Relaxed structures: Zn4S3Se

Biaxial strain was applied to Zn4S3Se in the (0001) plane. Positive strain is tensile. The atoms and the rest of the lattice relaxed, so that the only stress is the imposed one.

Zn4S3Se (P3m1), +0.5% biaxial strain in the (0001) plane, relaxed in PBEsol (VASP):
{"group": "P3m1", "cell": {"a": 3.854, "c": 12.528}, "sites": [["S", "1a", 0, 0, 0.6879], ["S", "1b", "1/3", "2/3", 0.4437], ["S", "1c", "2/3", "1/3", 0.9331], ["Se", "1a", 0, 0, 0.1861], ["Zn", "1a", 0, 0, 0.5023], ["Zn", "1a", 0, 0, 0.9913], ["Zn", "1b", "1/3", "2/3", 0.2586], ["Zn", "1c", "2/3", "1/3", 0.747]]}

Zn4S3Se (P3m1), +1% biaxial strain in the (0001) plane, relaxed in PBEsol (VASP):
{"group": "P3m1", "cell": {"a": 3.873, "c": 12.489}, "sites": [["S", "1a", 0, 0, 0.6882], ["S", "1b", "1/3", "2/3", 0.444], ["S", "1c", "2/3", "1/3", 0.9334], ["Se", "1a", 0, 0, 0.1865], ["Zn", "1a", 0, 0, 0.502], ["Zn", "1a", 0, 0, 0.991], ["Zn", "1b", "1/3", "2/3", 0.2582], ["Zn", "1c", "2/3", "1/3", 0.7467]]}

Zn4S3Se (P3m1), +1.5% biaxial strain in the (0001) plane, relaxed in PBEsol (VASP):
{"group": "P3m1", "cell": {"a": 3.893, "c": 12.45}, "sites": [["S", "1a", 0, 0, 0.6886], ["S", "1b", "1/3", "2/3", 0.4444], ["S", "1c", "2/3", "1/3", 0.9338], ["Se", "1a", 0, 0, 0.1869], ["Zn", "1a", 0, 0, 0.5016], ["Zn", "1a", 0, 0, 0.9906], ["Zn", "1b", "1/3", "2/3", 0.2578], ["Zn", "1c", "2/3", "1/3", 0.7464]]}

Zn4S3Se (P3m1), +1.5% biaxial strain in the (0001) plane, other dimensions held, relaxed in PBEsol (VASP):
{"group": "P3m1", "cell": {"a": 3.893, "c": 12.567}, "sites": [["S", "1a", 0, 0, 0.6881], ["S", "1b", "1/3", "2/3", 0.4438], ["S", "1c", "2/3", "1/3", 0.9333], ["Se", "1a", 0, 0, 0.1866], ["Zn", "1a", 0, 0, 0.502], ["Zn", "1a", 0, 0, 0.9912], ["Zn", "1b", "1/3", "2/3", 0.2582], ["Zn", "1c", "2/3", "1/3", 0.7468]]}
